Relaxed structures: Zn6S2Se3Te

One point defect at a time was put into Zn6S2Se3Te: S vacancy (site 1 of 2); Se-on-S antisite (site 2 of 2); Zn vacancy (site 5 of 6). The perfect cell has 36 atoms. Its lattice was held, and the atoms relaxed.

Zn6S2Se3Te (P3m1), relaxed in PBEsol (VASP):
{"group": "P3m1", "cell": {"a": 3.966, "c": 19.56}, "sites": [["S", "1a", 0, 0, 0.7113], ["S", "1b", "1/3", "2/3", 0.2005], ["Se", "1a", 0, 0, 0.0406], ["Se", "1b", "1/3", "2/3", 0.5512], ["Se", "1b", "1/3", "2/3", 0.8732], ["Te", "1a", 0, 0, 0.375], ["Zn", "1a", 0, 0, 0.166], ["Zn", "1a", 0, 0, 0.5087], ["Zn", "1a", 0, 0, 0.8302], ["Zn", "1b", "1/3", "2/3", 0.3185], ["Zn", "1b", "1/3", "2/3", 0.6766], ["Zn", "1b", "1/3", "2/3", 0.9981]]}

A neutral S vacancy (site 1 of 2) in Zn6S2Se3Te (P3m1), 36-atom cell, relaxed in PBEsol (VASP):
35
Lattice="0 -3.4351 5.9497 0 -3.4351 -5.9497 19.5605 0 0" pbc="T T T"
Zn 3.264 -3.484 -2.12
Se 18.852 -3.46 -2.064
Zn 13.319 -5.699 -1.985
Zn 16.373 -3.44 -2.015
Se 8.591 -5.701 -1.868
S 5.598 -3.473 -1.908
Zn 9.487 -3.406 -1.862
Te 12.138 -3.427 -1.946
Zn 0.105 -2.29 -0.067
Se 2.565 -2.272 -0.118
Zn 6.066 -1.994 -0.077
Zn 9.601 -6.86 0.012
Te 12.218 -6.858 0.016
Zn 13.319 -2.3 0.019
S 15.64 -2.311 -0.019
Se 8.591 -2.197 0.075
Se 2.664 -5.876 1.715
Zn 0.193 -5.786 1.872
Zn 3.264 -3.524 1.87
Se 18.852 -3.488 1.918
Se 8.764 -5.69 2.038
Zn 13.276 -5.696 2.027
S 15.607 -5.725 1.977
Zn 16.373 -3.455 1.96
Te 12.138 -3.402 2.006
S 5.598 -3.346 1.985
Zn 9.487 -3.339 2.066
Zn 6.415 -5.445 2.462
Se 2.565 -2.396 3.92
Zn 0.105 -2.342 3.93
S 15.64 -2.291 3.936
Zn 6.066 -2.499 4.182
Zn 3.972 -3.595 5.666
Se 18.761 -3.464 5.893
Zn 16.303 -3.44 5.936

A neutral Se-on-S antisite (site 2 of 2) in Zn6S2Se3Te (P3m1), 36-atom cell, relaxed in PBEsol (VASP):
{"group": "P31m", "cell": {"a": 6.87, "c": 19.56}, "sites": [["S", "2b", "1/3", "2/3", 0.7994], ["S", "3c", 0, 0.3327, 0.2888], ["Se", "1a", 0, 0, 0.1264], ["Se", "1a", 0, 0, 0.449], ["Se", "1a", 0, 0, 0.7992], ["Se", "2b", "1/3", "2/3", 0.1281], ["Se", "2b", "1/3", "2/3", 0.4477], ["Se", "3c", 0, 0.3353, 0.9608], ["Te", "3c", 0, 0.3368, 0.6236], ["Zn", "1a", 0, 0, 0.0014], ["Zn", "1a", 0, 0, 0.3238], ["Zn", "1a", 0, 0, 0.6759], ["Zn", "2b", "1/3", "2/3", 0.0037], ["Zn", "2b", "1/3", "2/3", 0.3227], ["Zn", "2b", "1/3", "2/3", 0.6814], ["Zn", "3c", 0, 0.3321, 0.1701], ["Zn", "3c", 0, 0.3346, 0.4903], ["Zn", "3c", 0, 0.3447, 0.8358]]}

A neutral Zn vacancy (site 5 of 6) in Zn6S2Se3Te (P3m1), 36-atom cell, relaxed in PBEsol (VASP):
{"group": "P31m", "cell": {"a": 6.87, "c": 19.56}, "sites": [["S", "1a", 0, 0, 0.7929], ["S", "2b", "1/3", "2/3", 0.7984], ["S", "3c", 0, 0.3343, 0.2894], ["Se", "1a", 0, 0, 0.1268], ["Se", "1a", 0, 0, 0.4481], ["Se", "2b", "1/3", "2/3", 0.1264], ["Se", "2b", "1/3", "2/3", 0.4514], ["Se", "3c", 0, 0.3334, 0.9582], ["Te", "3c", 0, 0.292, 0.628], ["Zn", "1a", 0, 0, 0.0007], ["Zn", "1a", 0, 0, 0.3228], ["Zn", "2b", "1/3", "2/3", 0.0006], ["Zn", "2b", "1/3", "2/3", 0.325], ["Zn", "2b", "1/3", "2/3", 0.6808], ["Zn", "3c", 0, 0.3199, 0.8313], ["Zn", "3c", 0, 0.3315, 0.4941], ["Zn", "3c", 0, 0.3338, 0.1698]]}
